Computed properties of Ta5Mo4Co (P4/mmm)

The starting structure is a calculated one from the Alexandria database (agm003647937).

Method
Our DFT code relaxed the cell in r2SCAN, with our DFT code's soft PAW datasets, plane waves to 500 eV, Gaussian smearing of 0.1 eV. That geometry also served for the hybrid HSE06 (our DFT code). A copy was also relaxed with PBEsol (our DFT code).

Computing times, on virtual CPUs of a shared AMD EPYC server
Method | k-points | One run
r2SCAN (our DFT code) | 9×9×2 | 47 s on 1 CPU
r2SCAN (VASP) | 9×9×2 | not given
PBEsol (our DFT code) | 9×9×2 | 27 s on 1 CPU
r2SCAN (our DFT code, second run) | 9×9×2 | 25 s on 1 CPU
HSE06 (our DFT code) | 9×9×2 | 38 s on 6 CPUs
One run is the wall time to compute the 10-atom cell from scratch, at fixed geometry with those k-points, plus any analysis of its bands, orbitals and charges, which differs between methods.

The properties listed below are for a state with no moment on Co. HSE06 tends to make a metal's bands too wide and its moments too large, so a GGA is often nearer to measurement. The density of states is a broadened average over interpolated bands, and can be 20% or more from the value at the Fermi level itself.

Structure
The crystal is tetragonal, P4/mmm (No. 123), with a = 3.199 Å, c = 15.788 Å. Its sites are Co 1d (1/2, 1/2, 1/2); Mo 2h (1/2, 1/2, 0.1023), 2h (1/2, 1/2, 0.3081); Ta 1a (0, 0, 0), 2g (0, 0, 0.2051), 2g (0, 0, 0.4059).

Stability
At 0 K, PBEsol finds no imaginary vibration at the zone centre, though the machine-learned potential MACE-MPA-0 finds it unstable, with imaginary vibration in a supercell of 40 atoms (down to 60i cm⁻¹).

Properties
Property | Method and value
Formation energy (eV/atom) | r2SCAN gives −0.153, PBEsol gives −0.172
Volume per atom (Å³) | r2SCAN gives 16.16, PBEsol gives 15.85
Bulk modulus (GPa) | PBEsol gives 244
Density of states at E_F (states/eV per atom) | r2SCAN gives 0.64, HSE06 gives 0.52, PBEsol gives 0.70
Shear modulus (GPa) | PBEsol gives 83
Debye temperature from elasticity (K) | PBEsol gives 322

It has no band gap in r2SCAN, and the states at the Fermi level are mainly Mo d and Ta d. It has none in HSE06 either.